Relaxed structures: Pb3Cd3S5Se

One point defect at a time was put into Pb3Cd3S5Se: Pb-on-S antisite (site 3 of 5); S-on-Pb antisite (site 1 of 3); S-on-Pb antisite (site 2 of 3). The perfect cell has 24 atoms. Its lattice was held, and the atoms relaxed.

Pb3Cd3S5Se (P1), relaxed in r2SCAN:
24
Lattice="2.3548 -4.0583 -6.6317 2.3548 4.0583 -6.6317 8.2455 -2.0291 6.6328" pbc="T T T"
Pb 6.986 -0.002 -9.98
S 4.476 0.002 -8.403
Se 8.363 -2.028 -8.116
Pb 5.796 -2.028 -6.633
Pb 5.796 2.03 -6.633
S 10.709 -2.034 -5.077
S 3.279 -2.028 -4.999
S 7.128 0.001 -5.034
S 3.279 2.031 -4.999
Cd 11.75 -4.056 -3.308
Pb 8.36 -2.028 -3.32
Pb 4.632 -0.002 -3.349
Cd 11.75 0.002 -3.308
S 2.121 0.002 -1.771
S 9.568 -4.06 -1.558
S 9.568 -0.002 -1.558
Se 6.008 -2.028 -1.484
Cd 10.564 -2.03 -0.025
Cd 10.564 2.029 -0.025
Cd 7.238 -4.059 0.092
Cd 7.238 -0.001 0.092
S 8.354 -2.034 1.554
S 4.773 0.001 1.597
Pb 6.005 -2.028 3.312

Pb3Cd3S5Se (P1), relaxed in PBEsol:
24
Lattice="2.3276 -4.0202 -6.5491 2.3276 4.0202 -6.5491 8.1415 -2.0101 6.5469" pbc="T T T"
Pb 6.92 -0.003 -9.854
S 4.419 0.003 -8.298
Se 8.262 -2.009 -8.01
Pb 5.7 -2.008 -6.558
Pb 5.7 2.012 -6.558
S 10.588 -2.017 -5.017
S 7.046 0.001 -4.98
S 3.231 -2.008 -4.938
S 3.231 2.012 -4.938
Cd 11.595 -4.018 -3.276
Pb 8.259 -2.008 -3.284
Pb 4.593 -0.003 -3.305
Cd 11.595 0.003 -3.276
S 2.091 0.003 -1.749
S 9.454 -4.022 -1.538
Se 5.934 -2.009 -1.461
S 9.454 -0.002 -1.538
Cd 10.444 -2.011 -0.025
Cd 10.444 2.01 -0.025
Cd 7.151 -4.022 0.095
Cd 7.151 -0.001 0.095
S 8.261 -2.017 1.532
S 4.718 0.001 1.569
Pb 5.932 -2.008 3.265

A neutral Pb-on-S antisite (site 3 of 5) in Pb3Cd3S5Se (P1), 24-atom cell, relaxed in r2SCAN:
24
Lattice="2.3548 -4.0583 -6.6317 2.3548 4.0583 -6.6317 8.2455 -2.0291 6.6328" pbc="T T T"
Pb 6.994 -0.009 -10.023
S 4.358 -0.015 -8.517
Se 8.325 -2.005 -8.137
Pb 5.699 -1.92 -6.689
Pb 5.612 1.935 -6.677
Cd 2.347 -4.002 -6.607
S 3.362 -1.998 -5.035
S 10.733 -1.9 -5.021
S 7.131 -0.006 -4.982
S 3.224 2.009 -5.021
Pb 8.358 -1.956 -3.271
Pb 4.66 0.009 -3.292
Pb 8.375 1.945 -3.252
S 2.114 -0.022 -1.75
S 9.531 -4.071 -1.53
Se 5.943 -2.045 -1.469
S 9.56 0.014 -1.474
Cd 10.561 -2.079 -0.004
Cd 7.191 -4.057 0.099
Cd 7.5 0.024 0.105
Pb 4.949 -0.025 1.402
S 8.403 -2.119 1.657
Cd 9.448 -4.04 3.242
Cd 9.33 -0.044 3.312

A neutral Pb-on-S antisite (site 3 of 5) in Pb3Cd3S5Se (P1), 24-atom cell, relaxed in PBEsol:
24
Lattice="2.3276 -4.0202 -6.5491 2.3276 4.0202 -6.5491 8.1415 -2.0101 6.5469" pbc="T T T"
Pb 6.949 -0.014 -9.887
S 4.322 -0.007 -8.412
Se 8.228 -2 -8.007
Pb 5.597 -1.908 -6.629
Pb 5.507 1.92 -6.604
Cd 2.332 -3.964 -6.513
S 3.311 -1.981 -4.958
S 10.609 -1.9 -4.956
S 3.165 1.983 -4.952
S 7.025 0.004 -4.935
Pb 4.608 0.011 -3.258
Pb 8.245 -1.945 -3.215
Pb 8.268 1.943 -3.201
S 2.069 -0.007 -1.736
S 9.41 -4.024 -1.508
S 9.485 0.008 -1.481
Se 5.863 -2.021 -1.435
Cd 10.443 -2.062 0.001
Cd 7.087 -4.02 0.119
Cd 7.46 0.014 0.083
Pb 4.919 -0.021 1.331
S 8.293 -2.108 1.625
Cd 9.323 -4 3.201
Cd 9.186 -0.033 3.259

A neutral S-on-Pb antisite (site 1 of 3) in Pb3Cd3S5Se (P1), 24-atom cell, relaxed in r2SCAN:
24
Lattice="2.3548 -4.0583 -6.6317 2.3548 4.0583 -6.6317 8.2455 -2.0291 6.6328" pbc="T T T"
Pb 6.913 0.019 -10.007
Cd 3.619 1.835 -10.004
S 4.556 -0.109 -8.437
Se 8.244 -2.018 -7.87
S 6.395 -2.453 -6.675
Pb 5.738 1.952 -6.69
Cd 2.515 -0.065 -6.636
S 7.067 -3.829 -5.277
S 3.139 1.943 -5.133
S 3.413 -2.085 -4.993
S 10.71 -1.883 -5.005
S 7.197 0.213 -4.875
Pb 4.565 -0.053 -3.372
Pb 8.352 -1.933 -3.338
Cd 1.182 1.932 -3.235
S 1.936 -0.234 -1.94
Se 5.9 -2.076 -1.566
S 9.359 0.179 -1.596
S 9.531 -3.858 -1.356
Cd 10.607 -6.029 -0.068
Cd 7.352 -0.015 0.044
Cd 7.214 -3.974 0.178
S 8.102 -1.842 1.682
Pb 5.965 -1.996 3.337

A neutral S-on-Pb antisite (site 1 of 3) in Pb3Cd3S5Se (P1), 24-atom cell, relaxed in PBEsol:
24
Lattice="2.3276 -4.0202 -6.5491 2.3276 4.0202 -6.5491 8.1415 -2.0101 6.5469" pbc="T T T"
Pb 6.854 0.007 -9.88
Cd 3.608 1.798 -9.881
S 4.499 -0.131 -8.306
Se 8.107 -2.011 -7.796
Cd 2.353 -3.964 -6.616
S 6.246 -2.388 -6.565
Pb 5.65 1.943 -6.608
Cd 2.463 -0.051 -6.545
S 6.949 -3.793 -5.196
S 3.385 -2.075 -4.973
S 10.589 -1.856 -4.969
S 3.108 1.936 -5.047
S 7.106 0.198 -4.833
Pb 8.258 -1.919 -3.302
Pb 4.543 -0.046 -3.337
Cd 1.156 1.911 -3.185
S 1.937 -0.241 -1.918
S 9.267 0.179 -1.564
Se 5.851 -2.055 -1.524
S 9.413 -3.826 -1.369
Cd 7.246 -0.012 0.031
Cd 7.12 -3.943 0.169
S 8.016 -1.813 1.656
Pb 5.882 -1.969 3.301

A neutral S-on-Pb antisite (site 2 of 3) in Pb3Cd3S5Se (P1), 24-atom cell, relaxed in r2SCAN:
24
Lattice="2.3548 -4.0583 -6.6317 2.3548 4.0583 -6.6317 8.2455 -2.0291 6.6328" pbc="T T T"
Cd 3.609 1.972 -9.916
Cd 3.603 -1.913 -9.774
Se 8.171 -1.682 -8.226
S 4.343 0.071 -8.248
Cd 2.356 -4.03 -6.562
Pb 5.715 -2.012 -6.611
Cd 2.345 -0.078 -6.575
Pb 5.656 2.067 -6.563
S 3.283 -2.003 -4.956
S 10.696 -1.969 -4.968
S 6.942 -0.014 -4.967
S 3.048 1.976 -5.016
Pb 8.28 -2.116 -3.428
Pb 4.474 0.01 -3.423
S 5.427 -4.007 -2.964
S 1.956 -0.017 -1.727
S 9.334 0.013 -1.696
S 9.485 -4.08 -1.564
Se 5.72 -2.262 -1.594
Cd 7.33 -4.104 0.134
Cd 7.663 -0.057 0.177
S 5.27 0.028 0.823
S 8.283 -2.216 1.601
Pb 5.98 -1.986 3.212

A neutral S-on-Pb antisite (site 2 of 3) in Pb3Cd3S5Se (P1), 24-atom cell, relaxed in PBEsol:
24
Lattice="2.3276 -4.0202 -6.5491 2.3276 4.0202 -6.5491 8.1415 -2.0101 6.5469" pbc="T T T"
Cd 4.649 0.03 -13.027
Cd 3.55 1.953 -9.787
Cd 3.506 -1.912 -9.673
S 4.301 0.054 -8.155
Se 8.075 -1.69 -8.126
Pb 5.618 -1.992 -6.539
Cd 2.339 -0.09 -6.472
Pb 5.554 2.039 -6.48
S 3.254 -2.009 -4.872
S 10.571 -1.957 -4.915
S 6.889 -0.009 -4.92
S 3.017 1.965 -4.946
Pb 8.156 -2.116 -3.383
Pb 4.438 0.018 -3.344
S 5.377 -3.957 -2.951
S 1.943 -0.011 -1.708
S 9.262 0.02 -1.712
Se 5.66 -2.213 -1.55
S 9.363 -4.036 -1.528
Cd 7.595 -0.055 0.14
Cd 7.178 -4.055 0.178
S 5.212 0.019 0.761
S 8.21 -2.176 1.586
Pb 5.89 -1.941 3.167
